Relaxed structures: SrZnOTe

In SrZnOTe, every Zn atom was replaced by Mg, Cd or Hg. Each began in the structure of SrZnOTe, and the atoms and the lattice relaxed within its symmetry.

SrZnOTe (Cmcm), unstable to distortion according to a learned potential, relaxed in PBE (VASP):
{"group": "Cmcm", "cell": {"a": 4.151, "b": 14.271, "c": 6.08}, "sites": [["O", "4b", 0, 0.5, 0], ["Sr", "4c", 0, 0.0855, 0.25], ["Te", "4c", 0, 0.1992, 0.75], ["Zn", "4c", 0, 0.4083, 0.25]]}

SrCdOTe (Cmcm), held on the lattice of SrZnOTe, relaxed in PBE (VASP):
{"group": "Cmcm", "cell": {"a": 4.151, "b": 14.272, "c": 6.08}, "sites": [["Cd", "4c", 0, 0.3906, 0.25], ["O", "4b", 0, 0.5, 0], ["Sr", "4c", 0, 0.0827, 0.25], ["Te", "4c", 0, 0.2245, 0.75]]}
